Relaxed structures: WHfS4

In WHfS4, every W atom was replaced by Ti, V or Nb. Each began in the structure of WHfS4, and the atoms and the lattice relaxed within its symmetry.

WHfS4 (P-6m2), relaxed in LDA (SIESTA):
{"group": "P-6m2", "cell": {"a": 3.287, "c": 11.881}, "sites": [["Hf", "1a", 0, 0, 0], ["S", "2g", 0, 0, 0.3726], ["S", "2i", "2/3", "1/3", 0.1351], ["W", "1f", "2/3", "1/3", 0.5]]}

TiHfS4 (P-6m2), relaxed in r2SCAN+D3(BJ) (our DFT code):
{"group": "P-6m2", "cell": {"a": 3.436, "c": 12.224}, "sites": [["Hf", "1a", 0, 0, 0], ["S", "2g", 0, 0, 0.3797], ["S", "2i", "2/3", "1/3", 0.1288], ["Ti", "1f", "2/3", "1/3", 0.5]]}

TiHfS4 (P-6m2), relaxed in rVV10 (our DFT code):
{"group": "P-6m2", "cell": {"a": 3.478, "c": 12.118}, "sites": [["Hf", "1a", 0, 0, 0], ["S", "2g", 0, 0, 0.3775], ["S", "2i", "2/3", "1/3", 0.1315], ["Ti", "1f", "2/3", "1/3", 0.5]]}

TiHfS4 (P-6m2), relaxed in HSE06+D3(BJ) (our DFT code):
{"group": "P-6m2", "cell": {"a": 3.401, "c": 11.838}, "sites": [["Hf", "1a", 0, 0, 0], ["S", "2g", 0, 0, 0.3769], ["S", "2i", "2/3", "1/3", 0.1332], ["Ti", "1f", "2/3", "1/3", 0.5]]}

VHfS4 (P-6m2), spin-polarized, relaxed in r2SCAN+D3(BJ) (our DFT code):
{"group": "P-6m2", "cell": {"a": 3.371, "c": 12.138}, "sites": [["Hf", "1a", 0, 0, 0], ["S", "2g", 0, 0, 0.382], ["S", "2i", "2/3", "1/3", 0.1311], ["V", "1f", "2/3", "1/3", 0.5]]}

VHfS4 (P-6m2), spin-polarized, relaxed in rVV10 (our DFT code):
{"group": "P-6m2", "cell": {"a": 3.409, "c": 12.118}, "sites": [["Hf", "1a", 0, 0, 0], ["S", "2g", 0, 0, 0.3803], ["S", "2i", "2/3", "1/3", 0.1332], ["V", "1f", "2/3", "1/3", 0.5]]}

VHfS4 (P-6m2), spin-polarized, relaxed in HSE06+D3(BJ) (our DFT code):
{"group": "P-6m2", "cell": {"a": 3.343, "c": 11.666}, "sites": [["Hf", "1a", 0, 0, 0], ["S", "2g", 0, 0, 0.3789], ["S", "2i", "2/3", "1/3", 0.1364], ["V", "1f", "2/3", "1/3", 0.5]]}

NbHfS4 (P-6m2), relaxed in rVV10 (our DFT code):
{"group": "P-6m2", "cell": {"a": 3.471, "c": 12.243}, "sites": [["Hf", "1a", 0, 0, 0], ["Nb", "1f", "2/3", "1/3", 0.5], ["S", "2g", 0, 0, 0.3739], ["S", "2i", "2/3", "1/3", 0.1304]]}

NbHfS4 (P-6m2), relaxed in HSE06+D3(BJ) (our DFT code):
{"group": "P-6m2", "cell": {"a": 3.386, "c": 11.877}, "sites": [["Hf", "1a", 0, 0, 0], ["Nb", "1f", "2/3", "1/3", 0.5], ["S", "2g", 0, 0, 0.3723], ["S", "2i", "2/3", "1/3", 0.133]]}

NbHfS4 (P-6m2), relaxed in LDA (SIESTA):
{"group": "P-6m2", "cell": {"a": 3.372, "c": 11.718}, "sites": [["Hf", "1a", 0, 0, 0], ["Nb", "1f", "2/3", "1/3", 0.5], ["S", "2g", 0, 0, 0.3696], ["S", "2i", "2/3", "1/3", 0.1345]]}

VHfS4 (P-6m2), held on the lattice of WHfS4, spin-polarized, relaxed in r2SCAN+D3(BJ) (our DFT code):
{"group": "P-6m2", "cell": {"a": 3.339, "c": 12.35}, "sites": [["Hf", "1a", 0, 0, 0], ["S", "2g", 0, 0, 0.3832], ["S", "2i", "2/3", "1/3", 0.1297], ["V", "1f", "2/3", "1/3", 0.5]]}

VHfS4 (P-6m2), held on the lattice of WHfS4, spin-polarized, relaxed in rVV10 (our DFT code):
{"group": "P-6m2", "cell": {"a": 3.385, "c": 12.358}, "sites": [["Hf", "1a", 0, 0, 0], ["S", "2g", 0, 0, 0.3819], ["S", "2i", "2/3", "1/3", 0.1313], ["V", "1f", "2/3", "1/3", 0.5]]}

VHfS4 (P-6m2), held on the lattice of WHfS4, spin-polarized, relaxed in HSE06+D3(BJ) (our DFT code):
{"group": "P-6m2", "cell": {"a": 3.298, "c": 11.919}, "sites": [["Hf", "1a", 0, 0, 0], ["S", "2g", 0, 0, 0.3802], ["S", "2i", "2/3", "1/3", 0.1348], ["V", "1f", "2/3", "1/3", 0.5]]}
